Relaxed structures: Cd6S3SeTe2

In Cd6S3SeTe2, one Cd atom in 18 (site 3 of 6) was replaced by Zn, In or Au. All runs used one cell of 36 atoms, in which the atoms and the lattice relaxed.

Cd6S3SeTe2 (P3m1), relaxed in PBEsol (VASP):
{"group": "P3m1", "cell": {"a": 4.307, "c": 21.147}, "sites": [["Cd", "1b", "1/3", "2/3", 0.1558], ["Cd", "1b", "1/3", "2/3", 0.4977], ["Cd", "1b", "1/3", "2/3", 0.8504], ["Cd", "1c", "2/3", "1/3", 0.0032], ["Cd", "1c", "2/3", "1/3", 0.3086], ["Cd", "1c", "2/3", "1/3", 0.6847], ["S", "1b", "1/3", "2/3", 0.276], ["S", "1b", "1/3", "2/3", 0.9701], ["S", "1c", "2/3", "1/3", 0.1232], ["Se", "1c", "2/3", "1/3", 0.8087], ["Te", "1b", "1/3", "2/3", 0.6293], ["Te", "1c", "2/3", "1/3", 0.4423]]}

Zn substituting for Cd (site 3 of 6) in Cd6S3SeTe2 (P3m1), 1 in 18, relaxed in PBEsol (VASP):
{"group": "P31m", "cell": {"a": 7.421, "c": 21.104}, "sites": [["Cd", "1a", 0, 0, 0.0021], ["Cd", "1a", 0, 0, 0.6866], ["Cd", "2b", "1/3", "2/3", 0.0056], ["Cd", "2b", "1/3", "2/3", 0.3088], ["Cd", "2b", "1/3", "2/3", 0.6826], ["Cd", "3c", 0, 0.3257, 0.4957], ["Cd", "3c", 0, 0.3296, 0.1583], ["Cd", "3c", 0, 0.3361, 0.8507], ["S", "1a", 0, 0, 0.122], ["S", "2b", "1/3", "2/3", 0.126], ["S", "3c", 0, 0.3139, 0.2787], ["S", "3c", 0, 0.3351, 0.9705], ["Se", "1a", 0, 0, 0.8102], ["Se", "2b", "1/3", "2/3", 0.8069], ["Te", "1a", 0, 0, 0.4338], ["Te", "2b", "1/3", "2/3", 0.4422], ["Te", "3c", 0, 0.33, 0.6275], ["Zn", "1a", 0, 0, 0.3068]]}

In substituting for Cd (site 3 of 6) in Cd6S3SeTe2 (P3m1), 1 in 18, relaxed in PBEsol (VASP):
{"group": "P31m", "cell": {"a": 7.501, "c": 21.096}, "sites": [["Cd", "1a", 0, 0, 0.0018], ["Cd", "1a", 0, 0, 0.6853], ["Cd", "2b", "1/3", "2/3", 0.0023], ["Cd", "2b", "1/3", "2/3", 0.3083], ["Cd", "2b", "1/3", "2/3", 0.6849], ["Cd", "3c", 0, 0.3329, 0.1534], ["Cd", "3c", 0, 0.3336, 0.8503], ["Cd", "3c", 0, 0.3375, 0.4984], ["In", "1a", 0, 0, 0.3087], ["S", "1a", 0, 0, 0.123], ["S", "2b", "1/3", "2/3", 0.1234], ["S", "3c", 0, 0.3322, 0.2756], ["S", "3c", 0, 0.3335, 0.9706], ["Se", "1a", 0, 0, 0.8095], ["Se", "2b", "1/3", "2/3", 0.8094], ["Te", "1a", 0, 0, 0.4444], ["Te", "2b", "1/3", "2/3", 0.4423], ["Te", "3c", 0, 0.333, 0.6303]]}

Au substituting for Cd (site 3 of 6) in Cd6S3SeTe2 (P3m1), 1 in 18, relaxed in PBEsol (VASP) (doubtful):
{"group": "P31m", "cell": {"a": 7.395, "c": 21.285}, "sites": [["Au", "1a", 0, 0, 0.301], ["Cd", "1a", 0, 0, 0.0049], ["Cd", "1a", 0, 0, 0.6868], ["Cd", "2b", "1/3", "2/3", 0.0055], ["Cd", "2b", "1/3", "2/3", 0.3062], ["Cd", "2b", "1/3", "2/3", 0.6851], ["Cd", "3c", 0, 0.3224, 0.4975], ["Cd", "3c", 0, 0.3323, 0.159], ["Cd", "3c", 0, 0.3344, 0.8518], ["S", "1a", 0, 0, 0.123], ["S", "2b", "1/3", "2/3", 0.1239], ["S", "3c", 0, 0.3277, 0.2777], ["S", "3c", 0, 0.3338, 0.9699], ["Se", "1a", 0, 0, 0.809], ["Se", "2b", "1/3", "2/3", 0.8077], ["Te", "1a", 0, 0, 0.4328], ["Te", "2b", "1/3", "2/3", 0.4419], ["Te", "3c", 0, 0.3318, 0.6282]]}
